Relaxed structures: NbSi2

Films of NbSi2 with (0001) faces were cut to different thicknesses. Each has the bulk's composition, and bare surfaces. The in-plane lattice was held at the bulk's, and all atoms relaxed.

The (0001) surface of NbSi2 (P6222), 4.4 Å film, relaxed in r2SCAN (VASP):
6
Lattice="4.7931 0 0 -2.3965 4.1509 0 0 0 15.1883" pbc="T T F"
Si 1.328 3.466 6.448
Si 1.14 0.808 6.451
Nb -1.097 2.251 6.664
Nb -0.101 3.975 8.524
Si 0.059 1.268 8.74
Si 2.266 2.76 8.738

The (0001) surface of NbSi2 (P6222), 10.9 Å film, relaxed in r2SCAN (VASP):
15
Lattice="4.7931 0 0 -2.3965 4.1509 0 0 0 21.7532" pbc="T T F"
Si 1.227 0.715 6.459
Nb -1.198 2.075 6.532
Si 1.17 3.435 6.459
Nb 2.397 0 8.709
Si -0.017 1.312 8.657
Si 2.414 2.839 8.657
Si 3.653 0.658 10.877
Nb 1.198 2.075 10.877
Si -1.256 3.492 10.877
Nb -1.198 2.075 13.044
Si 1.145 0.641 13.096
Si 1.251 3.51 13.096
Nb 2.397 0 15.221
Si 0.007 1.42 15.294
Si 2.39 2.731 15.294
